Relaxed structures: Mg2ZnO3

One point defect at a time was put into strained Mg2ZnO3: O vacancy (next to 5 Mg and 1 Zn); Mg-on-Zn antisite. The perfect cell has 30 atoms. Its lattice was held, and the atoms relaxed.

Mg2ZnO3 (I4/mmm), under +0.75% of biaxial strain in the (001) plane, relaxed in PBEsol (VASP):
{"group": "I4/mmm", "cell": {"a": 3.019, "c": 12.603}, "sites": [["Mg", "4e", 0, 0, 0.3346], ["O", "2b", 0, 0, 0.5], ["O", "4e", 0, 0, 0.1681], ["Zn", "2a", 0, 0, 0]]}

A neutral O vacancy (next to 5 Mg and 1 Zn) in Mg2ZnO3 (I4/mmm), under +0.75% of biaxial strain in the (001) plane, 30-atom cell, relaxed in PBEsol (VASP):
{"group": "I4", "cell": {"a": 6.75, "c": 12.603}, "sites": [["Mg", "2a", 0, 0, 0.0615], ["Mg", "2a", 0, 0, 0.7353], ["Mg", "8c", 0.0995, 0.2953, 0.5652], ["Mg", "8c", 0.1041, 0.3105, 0.2359], ["O", "2a", 0, 0, 0.5707], ["O", "2a", 0, 0, 0.8996], ["O", "8c", 0.0985, 0.2974, 0.0713], ["O", "8c", 0.1024, 0.3001, 0.7327], ["O", "8c", 0.1026, 0.3059, 0.4016], ["Zn", "2a", 0, 0, 0.3656], ["Zn", "8c", 0.1038, 0.3008, 0.902]]}

A neutral Mg-on-Zn antisite in Mg2ZnO3 (I4/mmm), under +0.75% of biaxial strain in the (001) plane, 30-atom cell, relaxed in PBEsol (VASP):
{"group": "I4/m", "cell": {"a": 6.75, "c": 12.603}, "sites": [["Mg", "2a", 0, 0, 0], ["Mg", "4e", 0, 0, 0.3336], ["Mg", "16i", 0.1003, 0.3002, 0.1655], ["O", "2b", 0, 0, 0.5], ["O", "4e", 0, 0, 0.1662], ["O", "8h", 0.0987, 0.2964, 0], ["O", "16i", 0.0994, 0.2998, 0.3318], ["Zn", "8h", 0.0976, 0.3006, 0.5]]}
